Cu2MoRu (P4/mmm)

This crystal was derived from Ti2MoRu (P4/mmm; itself made from TiRu by substitution) by replacing Ti by Cu.

How was it computed?
We optimised the atoms and lattice with plane-wave PBEsol, keeping the symmetry. For comparison we relaxed it with the machine-learned potential PET-MAD-S 1.6.

Computing times, on virtual CPUs of a shared Intel Xeon (Granite Rapids) server
Method | k-points | One run
PBEsol | 11×11×6 | 22 s on 1 CPU
r2SCAN | 11×11×6 | 26 s on 1 CPU
PET-MAD-S 1.6 | n/a | under 1 s on 1 CPU
One run is the wall time to compute the 4-atom cell from scratch, at fixed geometry with those k-points, plus any analysis of its bands, orbitals and charges, which differs between methods.

The cell's proportions changed by 53% as it relaxed. The plasma energy is the unscreened one, from the bands' slopes on the Fermi surface, which was sampled on a fine grid of its own, and not on the k-mesh. It is not the plasmon's energy, which is shifted by transitions between bands. Among metals that have been measured, Drude fits to optical data mostly come within 10% of such values for simple and noble metals. They are up to about 40% lower for transition metals and their compounds, and lower still for strongly correlated ones. The mean over directions is a root mean square, and can be far from the value in any one direction: here the values in the basal plane and along c differ by a factor of up to 2.8. The resistivity is only the part that phonons cause in a perfect, ordered crystal, by the Boltzmann equation with harmonic phonons and no thermal expansion. In tests, half of 39 compounds measured 1.2 to 2 times PBEsol's, in part from their defects. A third measured more, carbides often several times as much, and a few somewhat less. The mean over directions is the inverse of the mean conductivity, and is near a polycrystal's value.

Where are the atoms?
The crystal is tetragonal (P4/mmm). Its primitive cell in fractional coordinates:
a, b, c = 2.555, 2.555, 7.917 Å; α, β, γ = 90°, 90°, 90°
Cu 0 0 0.7431
Cu 0 0 0.2569
Mo 0.5 0.5 0
Ru 0.5 0.5 0.5

What is known of its stability?
At 0 K, PBEsol finds no imaginary vibration in a supercell of 128 atoms, though PET-MAD-S 1.6 finds it unstable, with imaginary vibration in a supercell of 64 atoms (down to 68i cm⁻¹). In PBEsol it is unstable against its elements.

What does the calculation predict?
Property | PBEsol | PET-MAD-S 1.6
Formation energy (eV/atom) | 0.280 | 0.341
Volume per atom (Å³) | 12.92 | 13.25
Resistivity from phonons at 300 K (mean over directions), in μΩ cm | 16.0 | n/a
Drude plasma energy (mean over directions), in eV | 5.98 | n/a

It has no band gap in PBEsol.